Relaxed structures: Sn3GeTe4

The amount of As in strained Sn3GeTe4 was varied, by putting it in place of one Te atom (site 2 of 3) in cells of 32, 16 and 8 atoms. In each cell the atoms and the lattice normal to the strained plane relaxed.

Sn3GeTe4 (Cm), under +1.2% of biaxial strain in the (10-10) plane ({211} on the underlying cubic axes), relaxed in PBEsol (GPAW):
{"group": "Cm", "cell": {"a": 8.809, "b": 8.865, "c": 6.23, "beta": 91.91}, "sites": [["Ge", "2a", 0.4874, 0.5, 0.514], ["Sn", "2a", 0.0055, 0.5, 0.4917], ["Sn", "4b", 0.2565, 0.2489, 0.9943], ["Te", "2a", 0.0159, 0, 0.9719], ["Te", "2a", 0.0176, 0.5, 0.9812], ["Te", "4b", 0.2724, 0.2586, 0.4842]]}

As substituting for Te (site 2 of 3) in Sn3GeTe4 (Cm), under +1.2% of biaxial strain in the (10-10) plane ({211} on the underlying cubic axes), 6.25% As, relaxed in PBEsol (GPAW):
32
Lattice="3.5431 0 9.8713 -3.707 8.8647 4.9942 -3.707 -8.8647 4.9942" pbc="T T T"
Sn -0.15 -2.216 3.732
Te 1.561 0.046 4.932
Te -2.093 -2.216 6.234
Te -2.09 6.649 6.237
Te -2.131 -6.67 6.274
Te -2.131 2.238 6.274
Sn -0.169 4.431 7.423
Sn -0.025 -4.24 7.539
Sn -0.025 -0.193 7.539
Ge -3.622 -6.666 8.652
Sn -3.849 -2.216 8.726
Ge -3.622 2.234 8.652
Te 1.529 2.209 8.673
As 1.547 -2.216 8.765
Sn 3.401 -0.074 9.808
Te -2.155 -4.5 9.904
Te -2.155 0.067 9.904
Te -2.146 4.387 9.926
Ge 0.117 -2.216 10.924
Sn -0.227 -6.648 11.166
Sn -0.227 2.216 11.166
Te 1.488 -4.38 12.343
Te 1.488 -0.052 12.343
Sn -3.876 0.001 12.417
Te 1.485 4.484 12.355
Te -2.178 2.224 13.668
Te -2.23 -2.216 13.754
Sn -0.23 -4.454 14.846
Sn -0.23 0.021 14.846
Sn -0.306 4.506 14.802
Ge -3.73 -2.216 16.141
Te -2.222 -0.051 17.35

As substituting for Te (site 2 of 3) in Sn3GeTe4 (Cm), under +1.2% of biaxial strain in the (10-10) plane ({211} on the underlying cubic axes), 12.5% As, relaxed in PBEsol (GPAW):
16
Lattice="-0.1282 4.4323 7.3163 0.1282 4.4323 -7.3163 -7.22 0 -4.756" pbc="T T T"
Sn -0.001 4.443 -7.337
Te -5.561 4.481 -7.246
Sn -3.665 6.649 -6.026
Te -1.946 4.395 -4.857
Sn -0.059 2.216 -3.643
Te -5.635 6.649 -3.557
Te -5.66 2.216 -3.493
Sn -3.571 4.655 -2.273
Sn -3.571 8.642 -2.273
Ge -7.19 2.216 -1.186
Te -2.039 2.216 -1.19
As -1.999 6.649 -1.062
Sn -0.129 4.422 -0.021
Te -5.69 4.384 0.07
Ge -3.462 6.649 1.057
Te -2.075 4.469 2.459

As substituting for Te (site 2 of 3) in Sn3GeTe4 (Cm), under +1.2% of biaxial strain in the (10-10) plane ({211} on the underlying cubic axes), 25% As, relaxed in PBEsol (GPAW):
8
Lattice="-3.7324 0 4.8087 -3.613 4.4323 -2.3207 -3.613 -4.4323 -2.3207" pbc="T T T"
Sn -3.562 -4.167 -2.197
Sn -3.562 -0.265 -2.197
Te -2.023 2.216 -1.178
As -2.047 -2.216 -1.003
Te -5.735 0.051 0
Ge -3.548 -2.216 1.058
Sn -3.851 2.216 1.224
Te -2.122 -0.051 2.321
